K2CdZnF6 (Fm-3m)

K2CdZnF6 was modelled from Rb2CdZnF6 (Fm-3m) by replacing Rb by Cs, then replacing Cs by K.

Our DFT code relaxed the cell in HSE06, with our DFT code's soft PAW datasets, plane waves to 420 eV, Gaussian smearing of 0.02 eV. That geometry also served for G0W0@PBE (VASP). A copy was also relaxed with r2SCAN (our DFT code) and the machine-learned potential PET-MAD-S 1.6.

Computing times, on virtual CPUs of a shared AMD EPYC server
Method | k-points | One run
HSE06 (our DFT code) | 5×5×5 | 32 s on 2 CPUs
r2SCAN (our DFT code) | 5×5×5 | 20 s on 1 CPU
HLE17 (VASP) | 5×5×5 | not given
MS2 (GPAW) | 5×5×5 | not given
DD-RSH-CAM (our DFT code) | 3×3×3 | 37 s on 1 CPU
G0W0@PBE (VASP) | 3×3×3 | not given
evGW0@r2SCAN (VASP) | 3×3×3 | not given
G0W0+BSE (VASP) | 4×4×4 | not given
PET-MAD-S 1.6 | n/a | under 1 s on 1 CPU
One run is the wall time to compute the 10-atom cell from scratch, at fixed geometry with those k-points, plus any analysis of its bands, orbitals and charges, which differs between methods. One run of DD-RSH-CAM (our DFT code) leaves out the run for its permittivity. The time of a method with +BSE in its name includes its semilocal bands and screening, but not the run whose gap it borrows.

A machine-learned potential finds that this structure, once disturbed, distorts and gains at least 7 meV per atom. The G0W0@PBE gap is rough, as its basis and k-mesh aren't fully converged.

Property | Method and value
Band gap (eV) | HSE06 gives 5.57, G0W0@PBE gives 6.50, r2SCAN gives 4.06
Formation energy (eV/atom) | HSE06 gives −2.625, r2SCAN gives −2.760, PET-MAD-S 1.6 gives −2.788
Volume per atom (Å³) | HSE06 gives 15.26, r2SCAN gives 14.93, PET-MAD-S 1.6 gives 14.88
Bulk modulus (GPa) | PET-MAD-S 1.6 gives 74
Harmonic-mean electron mass (m_e) | r2SCAN gives 0.471
Shear modulus (GPa) | PET-MAD-S 1.6 gives 29

In HSE06 the gap is direct. The self-consistent evGW0@r2SCAN in the program VASP gives a band gap of 7.54 eV. The hybrid DD-RSH-CAM in our DFT code disagrees on the band gap, giving 9.90 eV. Excitons were added by the Bethe-Salpeter equation (G0W0+BSE, in VASP), on PBEsol bands moved rigidly to the gap of G0W0@PBE. The equation's k-mesh and limited bands can put its refractive index 5% off, or 10% near the absorption edge. Too narrow a borrowed gap puts the excitons too low by as much, and an index too high. In G0W0+BSE, the mean refractive index at 589 nm is 1.52.

At 0 K, HSE06 finds it unstable, with imaginary vibration at the zone centre (down to 68i cm⁻¹).

The crystal is cubic, Fm-3m (No. 225), with a = 8.483 Å. Its sites are F 24e (0, 0, 0.261); Zn 4b (0, 0, 1/2); K 8c (1/4, 1/4, 1/4); Cd 4a (0, 0, 0). Zn has 6 F at 2.03 Å; Cd has 6 F at 2.21 Å.